Computed properties of MnRhNi6 (Fmmm)

MnRhNi6 was built from CrRhNi6 (Fmmm) by replacing Cr by Mn.

Method
Structure relaxed by PBEsol in the program VASP. Also run on that structure: r2SCAN (VASP) and GAM (VASP). Relaxed separately: the machine-learned potential MACE-MPA-0.

Computing times, on virtual CPUs of a shared Intel Xeon server
Method | k-points | One run
PBEsol (VASP) | 10×10×10 | not given
GAM (VASP) | 10×10×10 | not given
r2SCAN (VASP) | 10×10×10 | not given
MACE-MPA-0 | n/a | under 1 s on 1 CPU
PBEsol+DMFT (w2dynamics) | 10×10×10 | 19 min on 16 CPUs
One run is the wall time to compute the 8-atom cell from scratch, at fixed geometry with those k-points, plus any analysis of its bands, orbitals and charges, which differs between methods. DMFT's k-points and times are for primitive cells, which can have fewer atoms, and one run covers its bands and all the iterations of its loop.

The formation energy's elemental references include antiferromagnetic fcc Mn. GAM is a nonseparable gradient functional of the Minnesota family, made for molecules, including those with transition metals. The density of states is a broadened average over interpolated bands, and can be 20% or more from the value at the Fermi level itself. The spins were started parallel, and another order may lie lower.

Structure
Orthorhombic, Fmmm (No. 69), with a = 4.996 Å, b = 7.081 Å, c = 10.041 Å
Mn 4a (0, 0, 0)
Ni 8i (0, 0, 0.2507), 16j (1/4, 1/4, 0.1294)
Rh 4b (0, 0, 1/2)

Stability
At 0 K, MACE-MPA-0 finds no imaginary vibration in a supercell of 64 atoms.

Properties
Property | Method and value
Formation energy (eV/atom) | PBEsol gives −0.008, MACE-MPA-0 gives −0.037
Spin moment per atom (μB) | PBEsol gives 0.93, r2SCAN gives 1.10, GAM gives 1.08
Volume per atom (Å³) | PBEsol gives 11.10, MACE-MPA-0 gives 11.71
Bulk modulus (GPa) | MACE-MPA-0 gives 193
Density of states at E_F (states/eV per atom) | PBEsol gives 1.49, r2SCAN gives 0.79, GAM gives 1.15

It has no band gap in PBEsol, and the states at the Fermi level are mainly Ni d. Dynamical mean-field theory (PBEsol+DMFT in w2dynamics; U = 6 eV and J = 0.76 eV on Mn d; U = 8.5 eV and J = 0.93 eV on Ni d; U = 4.5 eV and J = 0.67 eV on Rh d) describes the paramagnet at 600 K. Such results depend on U and J. The paramagnet is a metal whose carriers scatter off the localised d electrons of Mn, so no mass enhancement is given. It has unscreened d moments of up to 3.5 μB.